Relaxed structures: HfCuAl5

In HfCuAl5, one Cu atom in 4 was replaced by Mn or Zn. All runs used one cell of 28 atoms, in which the atoms and the lattice relaxed.

HfCuAl5 (P4/mmm), relaxed in r2SCAN:
{"group": "P4/mmm", "cell": {"a": 4.122, "c": 6.76}, "sites": [["Al", "1c", 0.5, 0.5, 0], ["Al", "4i", 0, 0.5, 0.2961], ["Cu", "1b", 0, 0, 0.5], ["Hf", "1a", 0, 0, 0]]}

HfCuAl5 (P4/mmm), relaxed in PBEsol:
{"group": "P4/mmm", "cell": {"a": 4.094, "c": 6.817}, "sites": [["Al", "1c", 0.5, 0.5, 0], ["Al", "4i", 0, 0.5, 0.2963], ["Cu", "1b", 0, 0, 0.5], ["Hf", "1a", 0, 0, 0]]}

HfCuAl5 (P4/mmm), relaxed in r2SCAN+rVV10:
{"group": "P4/mmm", "cell": {"a": 4.111, "c": 6.756}, "sites": [["Al", "1c", 0.5, 0.5, 0], ["Al", "4i", 0, 0.5, 0.2962], ["Cu", "1b", 0, 0, 0.5], ["Hf", "1a", 0, 0, 0]]}

HfCuAl5 (P4/mmm), relaxed in HSEsol:
{"group": "P4/mmm", "cell": {"a": 4.119, "c": 6.72}, "sites": [["Al", "1c", 0.5, 0.5, 0], ["Al", "4i", 0, 0.5, 0.2963], ["Cu", "1b", 0, 0, 0.5], ["Hf", "1a", 0, 0, 0]]}

HfCuAl5 (P4/mmm), relaxed in HSE06:
{"group": "P4/mmm", "cell": {"a": 4.193, "c": 6.64}, "sites": [["Al", "1c", 0.5, 0.5, 0], ["Al", "4i", 0, 0.5, 0.2963], ["Cu", "1b", 0, 0, 0.5], ["Hf", "1a", 0, 0, 0]]}

Mn substituting for Cu in HfCuAl5 (P4/mmm), 1 in 4, relaxed in r2SCAN:
{"group": "I4/mmm", "cell": {"a": 8.256, "c": 13.405}, "sites": [["Al", "8f", 0.25, 0.25, 0.25], ["Al", "16n", 0, 0.2441, 0.1], ["Al", "16n", 0, 0.2505, 0.3989], ["Cu", "2b", 0, 0, 0.5], ["Cu", "4c", 0, 0.5, 0], ["Hf", "4d", 0, 0.5, 0.25], ["Hf", "4e", 0, 0, 0.2513], ["Mn", "2a", 0, 0, 0]]}

Mn substituting for Cu in HfCuAl5 (P4/mmm), 1 in 4, relaxed in PBEsol:
{"group": "I4/mmm", "cell": {"a": 8.233, "c": 13.404}, "sites": [["Al", "8f", 0.25, 0.25, 0.25], ["Al", "16n", 0, 0.2446, 0.1002], ["Al", "16n", 0, 0.2505, 0.3988], ["Cu", "2b", 0, 0, 0.5], ["Cu", "4c", 0, 0.5, 0], ["Hf", "4d", 0, 0.5, 0.25], ["Hf", "4e", 0, 0, 0.2513], ["Mn", "2a", 0, 0, 0]]}

Mn substituting for Cu in HfCuAl5 (P4/mmm), 1 in 4, relaxed in r2SCAN+rVV10:
{"group": "I4/mmm", "cell": {"a": 8.239, "c": 13.387}, "sites": [["Al", "8f", 0.25, 0.25, 0.25], ["Al", "16n", 0, 0.2442, 0.1], ["Al", "16n", 0, 0.2505, 0.3989], ["Cu", "2b", 0, 0, 0.5], ["Cu", "4c", 0, 0.5, 0], ["Hf", "4d", 0, 0.5, 0.25], ["Hf", "4e", 0, 0, 0.2512], ["Mn", "2a", 0, 0, 0]]}

Mn substituting for Cu in HfCuAl5 (P4/mmm), 1 in 4, relaxed in HSEsol:
{"group": "I4/mmm", "cell": {"a": 8.222, "c": 13.353}, "sites": [["Al", "8f", 0.25, 0.25, 0.25], ["Al", "16n", 0, 0.2425, 0.0996], ["Al", "16n", 0, 0.2508, 0.3991], ["Cu", "2b", 0, 0, 0.5], ["Cu", "4c", 0, 0.5, 0], ["Hf", "4d", 0, 0.5, 0.25], ["Hf", "4e", 0, 0, 0.2518], ["Mn", "2a", 0, 0, 0]]}

Mn substituting for Cu in HfCuAl5 (P4/mmm), 1 in 4, relaxed in HSE06:
{"group": "I4/mmm", "cell": {"a": 8.28, "c": 13.423}, "sites": [["Al", "8f", 0.25, 0.25, 0.25], ["Al", "16n", 0, 0.2423, 0.0997], ["Al", "16n", 0, 0.2509, 0.3991], ["Cu", "2b", 0, 0, 0.5], ["Cu", "4c", 0, 0.5, 0], ["Hf", "4d", 0, 0.5, 0.25], ["Hf", "4e", 0, 0, 0.252], ["Mn", "2a", 0, 0, 0]]}

Zn substituting for Cu in HfCuAl5 (P4/mmm), 1 in 4, relaxed in r2SCAN:
{"group": "I4/mmm", "cell": {"a": 8.358, "c": 13.343}, "sites": [["Al", "8f", 0.25, 0.25, 0.25], ["Al", "16n", 0, 0.2494, 0.3979], ["Al", "16n", 0, 0.2544, 0.1033], ["Cu", "2b", 0, 0, 0.5], ["Cu", "4c", 0, 0.5, 0], ["Hf", "4d", 0, 0.5, 0.25], ["Hf", "4e", 0, 0, 0.2486], ["Zn", "2a", 0, 0, 0]]}

Zn substituting for Cu in HfCuAl5 (P4/mmm), 1 in 4, relaxed in PBEsol:
{"group": "I4/mmm", "cell": {"a": 8.305, "c": 13.43}, "sites": [["Al", "8f", 0.25, 0.25, 0.25], ["Al", "16n", 0, 0.2494, 0.398], ["Al", "16n", 0, 0.2542, 0.1034], ["Cu", "2b", 0, 0, 0.5], ["Cu", "4c", 0, 0.5, 0], ["Hf", "4d", 0, 0.5, 0.25], ["Hf", "4e", 0, 0, 0.2489], ["Zn", "2a", 0, 0, 0]]}

Zn substituting for Cu in HfCuAl5 (P4/mmm), 1 in 4, relaxed in r2SCAN+rVV10:
{"group": "I4/mmm", "cell": {"a": 8.33, "c": 13.348}, "sites": [["Al", "8f", 0.25, 0.25, 0.25], ["Al", "16n", 0, 0.2494, 0.3979], ["Al", "16n", 0, 0.2543, 0.1033], ["Cu", "2b", 0, 0, 0.5], ["Cu", "4c", 0, 0.5, 0], ["Hf", "4d", 0, 0.5, 0.25], ["Hf", "4e", 0, 0, 0.2487], ["Zn", "2a", 0, 0, 0]]}

Zn substituting for Cu in HfCuAl5 (P4/mmm), 1 in 4, relaxed in HSEsol:
{"group": "I4/mmm", "cell": {"a": 8.351, "c": 13.266}, "sites": [["Al", "8f", 0.25, 0.25, 0.25], ["Al", "16n", 0, 0.2493, 0.398], ["Al", "16n", 0, 0.2546, 0.1032], ["Cu", "2b", 0, 0, 0.5], ["Cu", "4c", 0, 0.5, 0], ["Hf", "4d", 0, 0.5, 0.25], ["Hf", "4e", 0, 0, 0.2485], ["Zn", "2a", 0, 0, 0]]}

Zn substituting for Cu in HfCuAl5 (P4/mmm), 1 in 4, relaxed in HSE06:
{"group": "I4/mmm", "cell": {"a": 8.418, "c": 13.336}, "sites": [["Al", "8f", 0.25, 0.25, 0.25], ["Al", "16n", 0, 0.2494, 0.3979], ["Al", "16n", 0, 0.2546, 0.1033], ["Cu", "2b", 0, 0, 0.5], ["Cu", "4c", 0, 0.5, 0], ["Hf", "4d", 0, 0.5, 0.25], ["Hf", "4e", 0, 0, 0.2484], ["Zn", "2a", 0, 0, 0]]}
